Relaxed structures: Cd2Zn3S4Se

The amount of As in Cd2Zn3S4Se was varied, by putting it in place of one S atom (site 1 of 4) in cells of 40 and 10 atoms. In each cell the atoms and the lattice relaxed.

Cd2Zn3S4Se (R3m), relaxed in r2SCAN:
{"group": "R3m", "cell": {"a": 3.973, "c": 49.261}, "sites": [["Cd", "3a", 0, 0, 0.1325], ["Cd", "3a", 0, 0, 0.9992], ["S", "3a", 0, 0, 0.0811], ["S", "3a", 0, 0, 0.4861], ["S", "3a", 0, 0, 0.6861], ["S", "3a", 0, 0, 0.9477], ["Se", "3a", 0, 0, 0.2171], ["Zn", "3a", 0, 0, 0.2668], ["Zn", "3a", 0, 0, 0.5333], ["Zn", "3a", 0, 0, 0.7334]]}

As substituting for S (site 1 of 4) in Cd2Zn3S4Se (R3m), 6.25% As, spin-polarized, relaxed in r2SCAN:
{"group": "R3m", "cell": {"a": 7.936, "c": 49.661}, "sites": [["As", "3a", 0, 0, 0.3127], ["Cd", "3a", 0, 0, 0.0002], ["Cd", "3a", 0, 0, 0.868], ["Cd", "9b", 0.1674, 0.3347, 0.3357], ["Cd", "9b", 0.1679, 0.3359, 0.2002], ["S", "3a", 0, 0, 0.0516], ["S", "3a", 0, 0, 0.5127], ["S", "3a", 0, 0, 0.9192], ["S", "9b", 0.0008, 0.5004, 0.5139], ["S", "9b", 0.003, 0.5015, 0.3137], ["S", "9b", 0.1678, 0.3355, 0.3866], ["S", "9b", 0.1683, 0.3366, 0.2512], ["Se", "3a", 0, 0, 0.7836], ["Se", "9b", 0.0016, 0.5008, 0.7828], ["Zn", "3a", 0, 0, 0.2646], ["Zn", "3a", 0, 0, 0.466], ["Zn", "3a", 0, 0, 0.7346], ["Zn", "9b", 0.0019, 0.5009, 0.7335], ["Zn", "9b", 0.0021, 0.501, 0.2664], ["Zn", "9b", 0.1668, 0.3336, 0.8005]]}

As substituting for S (site 1 of 4) in Cd2Zn3S4Se (R3m), 6.25% As, spin-polarized, relaxed in PBEsol:
{"group": "R3m", "cell": {"a": 7.878, "c": 49.274}, "sites": [["As", "3a", 0, 0, 0.6874], ["Cd", "3a", 0, 0, 0.1319], ["Cd", "3a", 0, 0, 0.9999], ["Cd", "9b", 0.0011, 0.5006, 0.9976], ["Cd", "9b", 0.0028, 0.5014, 0.133], ["S", "3a", 0, 0, 0.0808], ["S", "3a", 0, 0, 0.4872], ["S", "3a", 0, 0, 0.9485], ["S", "9b", 0.0023, 0.5011, 0.9468], ["S", "9b", 0.0033, 0.5017, 0.0822], ["S", "9b", 0.1671, 0.3341, 0.8193], ["S", "9b", 0.1682, 0.3364, 0.0195], ["Se", "3a", 0, 0, 0.2164], ["Se", "9b", 0.1676, 0.3351, 0.5505], ["Zn", "3a", 0, 0, 0.2656], ["Zn", "3a", 0, 0, 0.534], ["Zn", "3a", 0, 0, 0.7356], ["Zn", "9b", 0.0003, 0.5001, 0.5328], ["Zn", "9b", 0.1676, 0.3353, 0.0669], ["Zn", "9b", 0.1677, 0.3354, 0.6]]}

As substituting for S (site 1 of 4) in Cd2Zn3S4Se (R3m), 25% As, spin-polarized, relaxed in r2SCAN:
10
Lattice="1.969 3.4103 0 -1.969 3.4103 0 0 -2.2736 16.9784" pbc="T T T"
Cd 0 0 0.252
S 0 0 2.777
Zn 0 4.547 3.505
Se 0 4.547 5.947
Zn 0 2.274 6.819
S 0 2.274 9.133
Cd 0 4.547 10.169
S 0 4.547 12.695
Zn 0 0 13.447
As 0 0 15.904

As substituting for S (site 1 of 4) in Cd2Zn3S4Se (R3m), 25% As, spin-polarized, relaxed in PBEsol:
10
Lattice="1.9533 3.3832 0 -1.9533 3.3832 0 0 -2.2555 16.8752" pbc="T T T"
Cd 0 0 0.259
S 0 0 2.758
Zn 0 4.511 3.479
Se 0 4.511 5.909
Zn 0 2.255 6.784
S 0 2.255 9.083
Cd 0 4.511 10.111
S 0 4.511 12.614
Zn 0 0 13.357
As 0 0 15.803
